Relaxed structures: TiNH

Shear strain was applied to TiNH between [001] and [110]. The strain is the decrease of the right angle between them, in hundredths of a radian. Only the atoms relaxed in the strained cells.

TiNH (F-43m), relaxed in TPSS (VASP):
{"group": "F-43m", "cell": {"a": 4.674}, "sites": [["H", "4c", 0.25, 0.25, 0.25], ["N", "4d", 0.25, 0.25, 0.75], ["Ti", "4a", 0, 0, 0]]}

TiNH (F-43m), relaxed in HSE03 (our DFT code):
{"group": "F-43m", "cell": {"a": 4.638}, "sites": [["H", "4d", 0.25, 0.25, 0.75], ["N", "4c", 0.25, 0.25, 0.25], ["Ti", "4a", 0, 0, 0]]}

TiNH (F-43m), +1.5% shear strain between [001] and [110], relaxed in HSE06 (our DFT code):
{"group": "Cm", "cell": {"a": 5.638, "b": 3.278, "c": 3.278, "beta": 124.69}, "sites": [["H", "2a", 0.253, 0, 0.7611], ["N", "2a", 0.2505, 0.5, 0.2553], ["Ti", "2a", 0.4965, 0.5, 0.9836]]}

TiNH (F-43m), +1.5% shear strain between [001] and [110], relaxed in PBEsol (Quantum ESPRESSO):
{"group": "Cm", "cell": {"a": 5.632, "b": 3.275, "c": 3.275, "beta": 124.69}, "sites": [["H", "2a", 0.255, 0, 0.7654], ["N", "2a", 0.2509, 0.5, 0.2561], ["Ti", "2a", 0.4941, 0.5, 0.9785]]}

TiNH (F-43m), +1.5% shear strain between [001] and [110], relaxed in r2SCAN (our DFT code):
{"group": "Cm", "cell": {"a": 5.662, "b": 3.292, "c": 3.293, "beta": 124.69}, "sites": [["H", "2a", 0.2539, 0, 0.7633], ["N", "2a", 0.2507, 0.5, 0.2557], ["Ti", "2a", 0.4954, 0.5, 0.9811]]}

TiNH (F-43m), +1.5% shear strain between [001] and [110], relaxed in LDA (VASP):
{"group": "Cm", "cell": {"a": 5.594, "b": 3.253, "c": 3.253, "beta": 124.69}, "sites": [["H", "2a", 0.2549, 0, 0.7652], ["N", "2a", 0.2507, 0.5, 0.2559], ["Ti", "2a", 0.4944, 0.5, 0.9789]]}

TiNH (F-43m), +1.5% shear strain between [001] and [110], relaxed in TPSS (VASP):
{"group": "Cm", "cell": {"a": 5.68, "b": 3.303, "c": 3.303, "beta": 124.69}, "sites": [["H", "2a", 0.2471, 0.5, 0.2397], ["N", "2a", 0.2495, 0, 0.7449], ["Ti", "2a", 0.0034, 0, 0.0153]]}

TiNH (F-43m), +3% shear strain between [001] and [110], relaxed in HSE06 (our DFT code):
{"group": "Cm", "cell": {"a": 5.598, "b": 3.278, "c": 3.279, "beta": 124.11}, "sites": [["H", "2a", 0.2553, 0, 0.7659], ["N", "2a", 0.2509, 0.5, 0.2577], ["Ti", "2a", 0.4938, 0.5, 0.9763]]}

TiNH (F-43m), +3% shear strain between [001] and [110], relaxed in PBEsol (Quantum ESPRESSO):
{"group": "Cm", "cell": {"a": 5.592, "b": 3.275, "c": 3.275, "beta": 124.11}, "sites": [["H", "2a", 0.2562, 0, 0.7667], ["N", "2a", 0.2508, 0.5, 0.2584], ["Ti", "2a", 0.4929, 0.5, 0.9749]]}

TiNH (F-43m), +3% shear strain between [001] and [110], relaxed in r2SCAN (our DFT code):
{"group": "Cm", "cell": {"a": 5.622, "b": 3.292, "c": 3.293, "beta": 124.11}, "sites": [["H", "2a", 0.2557, 0, 0.7664], ["N", "2a", 0.2509, 0.5, 0.2579], ["Ti", "2a", 0.4935, 0.5, 0.9757]]}

TiNH (F-43m), +3% shear strain between [001] and [110], relaxed in LDA (VASP):
{"group": "Cm", "cell": {"a": 5.555, "b": 3.253, "c": 3.253, "beta": 124.11}, "sites": [["H", "2a", 0.2563, 0, 0.7667], ["N", "2a", 0.2507, 0.5, 0.2583], ["Ti", "2a", 0.4931, 0.5, 0.9751]]}

TiNH (F-43m), +3% shear strain between [001] and [110], relaxed in TPSS (VASP):
{"group": "Cm", "cell": {"a": 5.639, "b": 3.303, "c": 3.303, "beta": 124.11}, "sites": [["H", "2a", 0.2448, 0.5, 0.2353], ["N", "2a", 0.2495, 0, 0.7427], ["Ti", "2a", 0.0058, 0, 0.022]]}

TiNH (F-43m), +3% shear strain between [001] and [110], relaxed in HSE03 (our DFT code):
{"group": "Cm", "cell": {"a": 5.6, "b": 3.28, "c": 3.28, "beta": 124.11}, "sites": [["H", "2a", 0.2546, 0, 0.7635], ["N", "2a", 0.2507, 0.5, 0.257], ["Ti", "2a", 0.4947, 0.5, 0.9794]]}

TiNH (F-43m), +4.5% shear strain between [001] and [110], relaxed in HSE06 (our DFT code):
{"group": "Cm", "cell": {"a": 5.558, "b": 3.278, "c": 3.279, "beta": 123.54}, "sites": [["H", "2a", 0.2566, 0, 0.7671], ["N", "2a", 0.2508, 0.5, 0.2598], ["Ti", "2a", 0.4926, 0.5, 0.973]]}

TiNH (F-43m), +4.5% shear strain between [001] and [110], relaxed in PBEsol (Quantum ESPRESSO):
{"group": "Cm", "cell": {"a": 5.552, "b": 3.275, "c": 3.276, "beta": 123.54}, "sites": [["H", "2a", 0.2576, 0, 0.7677], ["N", "2a", 0.2508, 0.5, 0.2606], ["Ti", "2a", 0.4916, 0.5, 0.9717]]}

TiNH (F-43m), +4.5% shear strain between [001] and [110], relaxed in r2SCAN (our DFT code):
{"group": "Cm", "cell": {"a": 5.582, "b": 3.292, "c": 3.293, "beta": 123.54}, "sites": [["H", "2a", 0.257, 0, 0.7681], ["N", "2a", 0.2508, 0.5, 0.2598], ["Ti", "2a", 0.4922, 0.5, 0.972]]}

TiNH (F-43m), +4.5% shear strain between [001] and [110], relaxed in LDA (VASP):
{"group": "Cm", "cell": {"a": 5.515, "b": 3.253, "c": 3.254, "beta": 123.54}, "sites": [["H", "2a", 0.2576, 0, 0.7677], ["N", "2a", 0.2506, 0.5, 0.2604], ["Ti", "2a", 0.4917, 0.5, 0.9718]]}

TiNH (F-43m), +4.5% shear strain between [001] and [110], relaxed in TPSS (VASP):
{"group": "Cm", "cell": {"a": 5.599, "b": 3.303, "c": 3.303, "beta": 123.54}, "sites": [["H", "2a", 0.2435, 0.5, 0.2341], ["N", "2a", 0.2496, 0, 0.7403], ["Ti", "2a", 0.0069, 0, 0.0256]]}

TiNH (F-43m), +4.5% shear strain between [001] and [110], relaxed in HSE03 (our DFT code):
{"group": "Cm", "cell": {"a": 5.56, "b": 3.28, "c": 3.28, "beta": 123.54}, "sites": [["H", "2a", 0.256, 0, 0.7654], ["N", "2a", 0.2506, 0.5, 0.2595], ["Ti", "2a", 0.4933, 0.5, 0.9751]]}
